Relaxed structures: Ta3Mo3C4

Films of Ta3Mo3C4 with (110) faces were cut to different thicknesses. Each has the bulk's composition, and bare surfaces. The in-plane lattice was held at the bulk's, and all atoms relaxed.

Ta3Mo3C4 (P4mm), relaxed in PBEsol:
{"group": "P4mm", "cell": {"a": 3.097, "c": 12.508}, "sites": [["C", "1a", 0, 0, 0.167], ["C", "1a", 0, 0, 0.8337], ["C", "1b", 0.5, 0.5, 0.3313], ["C", "1b", 0.5, 0.5, 0.6671], ["Mo", "1a", 0, 0, 0.0036], ["Mo", "1b", 0.5, 0.5, 0.1623], ["Mo", "1b", 0.5, 0.5, 0.4994], ["Ta", "1a", 0, 0, 0.3358], ["Ta", "1a", 0, 0, 0.6621], ["Ta", "1b", 0.5, 0.5, 0.8378]]}

The (110) surface of Ta3Mo3C4 (P4mm), 4.4 Å film, relaxed in r2SCAN:
20
Lattice="12.5533 0 0 0 4.4078 0 0 0 15.1904" pbc="T T F"
C 8.318 0 6.343
C 4.24 0 6.366
C 2.035 2.204 6.358
C 10.519 2.204 6.408
Ta 2.118 0 6.589
Mo 10.42 0 6.64
Ta 4.15 2.204 6.585
Ta 8.412 2.204 6.605
Mo 6.278 0 6.817
Mo 0 2.204 6.819
Mo 0 0 8.371
Mo 6.278 2.204 8.373
Ta 4.15 0 8.605
Ta 8.412 0 8.586
Ta 2.118 2.204 8.602
Mo 10.42 2.204 8.551
C 2.035 0 8.832
C 10.519 0 8.782
C 4.24 2.204 8.825
C 8.318 2.204 8.847

The (110) surface of Ta3Mo3C4 (P4mm), 4.4 Å film, relaxed in PBEsol:
20
Lattice="12.5101 0 0 0 4.3799 0 0 0 15.1904" pbc="T T F"
C 4.228 0 6.379
C 8.292 0 6.357
C 2.027 2.19 6.37
C 10.483 2.19 6.421
Ta 2.105 0 6.593
Mo 10.383 0 6.643
Ta 4.142 2.19 6.589
Ta 8.378 2.19 6.605
Mo 6.259 0 6.815
Mo -0.001 2.19 6.818
Mo -0.001 0 8.373
Mo 6.259 2.19 8.376
Mo 10.383 2.19 8.548
Ta 4.142 0 8.601
Ta 8.378 0 8.585
Ta 2.105 2.19 8.597
C 2.027 0 8.821
C 10.483 0 8.77
C 4.228 2.19 8.812
C 8.292 2.19 8.833

The (110) surface of Ta3Mo3C4 (P4mm), 6.6 Å film, relaxed in r2SCAN:
30
Lattice="12.5533 0 0 0 4.4078 0 0 0 17.3809" pbc="T T F"
C 8.324 0 6.348
C 4.215 0 6.35
C 2.056 2.204 6.366
C 10.494 2.204 6.399
Ta 2.101 0 6.61
Mo 6.272 0 6.606
Ta 4.163 2.204 6.602
Ta 8.39 2.204 6.626
Mo 10.371 0 6.699
Mo 12.533 2.204 6.686
C 2.174 0 8.69
Ta 4.427 0 8.69
Ta 8.113 0 8.69
C 10.392 0 8.69
Mo 12.549 0 8.69
Ta 1.943 2.204 8.69
C 4.132 2.204 8.69
Mo 6.294 2.204 8.69
C 8.502 2.204 8.69
Mo 10.766 2.204 8.69
Mo 10.371 0 10.682
Mo 12.533 2.204 10.695
Ta 2.101 0 10.771
Mo 6.272 0 10.775
Ta 4.163 2.204 10.779
Ta 8.39 2.204 10.755
C 4.215 0 11.031
C 8.324 0 11.033
C 2.056 2.204 11.015
C 10.494 2.204 10.982

The (110) surface of Ta3Mo3C4 (P4mm), 6.6 Å film, relaxed in PBEsol:
30
Lattice="12.5101 0 0 0 4.3799 0 0 0 17.3809" pbc="T T F"
C 4.202 0 6.367
C 8.298 0 6.366
C 2.044 2.19 6.382
C 10.46 2.19 6.416
Ta 2.085 0 6.614
Mo 6.253 0 6.631
Ta 4.156 2.19 6.608
Ta 8.358 2.19 6.631
Mo 10.347 0 6.702
Mo 12.489 2.19 6.701
C 2.146 0 8.69
Ta 4.356 0 8.69
Ta 8.123 0 8.69
C 10.365 0 8.69
Mo 12.5 0 8.69
Ta 1.968 2.19 8.69
C 4.134 2.19 8.69
Mo 6.274 2.19 8.69
C 8.469 2.19 8.69
Mo 10.699 2.19 8.69
Mo 6.253 0 10.75
Mo 10.347 0 10.679
Ta 8.358 2.19 10.75
Mo 12.489 2.19 10.68
Ta 2.085 0 10.767
Ta 4.156 2.19 10.772
C 4.202 0 11.014
C 8.298 0 11.015
C 2.044 2.19 10.999
C 10.46 2.19 10.965

The (110) surface of Ta3Mo3C4 (P4mm), 8.8 Å film, relaxed in r2SCAN:
40
Lattice="12.5533 0 0 0 4.4078 0 0 0 19.5713" pbc="T T F"
C 4.215 0 6.345
C 8.322 0 6.373
C 2.027 2.204 6.36
C 10.504 2.204 6.396
Ta 2.086 0 6.581
Ta 4.143 2.204 6.554
Ta 8.418 2.204 6.587
Mo 10.411 0 6.668
Mo 6.272 0 6.759
Mo 12.522 2.204 6.806
Mo 6.284 2.204 8.456
Mo 12.523 0 8.562
C 4.178 2.204 8.649
C 2.11 0 8.661
Ta 4.272 0 8.732
C 10.426 0 8.655
Ta 2.03 2.204 8.731
C 8.442 2.204 8.659
Mo 10.62 2.204 8.726
Ta 8.28 0 8.761
Ta 2.03 0 10.841
Mo 10.62 0 10.845
Ta 4.272 2.204 10.839
Ta 8.28 2.204 10.811
C 4.178 0 10.922
C 8.442 0 10.912
C 2.11 2.204 10.91
C 10.426 2.204 10.916
Mo 12.523 2.204 11.01
Mo 6.284 0 11.115
Mo 12.522 0 12.766
Mo 6.272 2.204 12.812
Mo 10.411 2.204 12.903
Ta 4.143 0 13.017
Ta 8.418 0 12.985
Ta 2.086 2.204 12.991
C 2.027 0 13.211
C 10.504 0 13.175
C 4.215 2.204 13.226
C 8.322 2.204 13.198

The (110) surface of Ta3Mo3C4 (P4mm), 8.8 Å film, relaxed in PBEsol:
40
Lattice="12.5101 0 0 0 4.3799 0 0 0 19.5713" pbc="T T F"
C 4.207 0 6.365
C 8.294 0 6.388
C 2.019 2.19 6.379
C 10.473 2.19 6.422
Ta 2.078 0 6.593
Ta 4.138 2.19 6.567
Ta 8.383 2.19 6.59
Mo 10.377 0 6.679
Mo 6.252 0 6.771
Mo 12.485 2.19 6.826
Mo 6.267 2.19 8.472
Mo 12.483 0 8.564
C 2.095 0 8.67
Ta 4.25 0 8.731
Ta 8.284 0 8.749
C 10.41 0 8.677
Ta 2.033 2.19 8.732
C 4.176 2.19 8.657
C 8.387 2.19 8.666
Mo 10.523 2.19 8.721
Ta 2.033 0 10.839
Ta 4.25 2.19 10.84
Ta 8.284 2.19 10.822
C 4.176 0 10.915
C 8.387 0 10.905
Mo 10.523 0 10.85
C 2.095 2.19 10.902
C 10.41 2.19 10.894
Mo 12.483 2.19 11.007
Mo 6.267 0 11.099
Mo 12.485 0 12.745
Mo 6.252 2.19 12.8
Mo 10.377 2.19 12.892
Ta 4.138 0 13.004
Ta 8.383 0 12.982
Ta 2.078 2.19 12.978
C 10.473 0 13.15
C 2.019 0 13.192
C 4.207 2.19 13.206
C 8.294 2.19 13.184
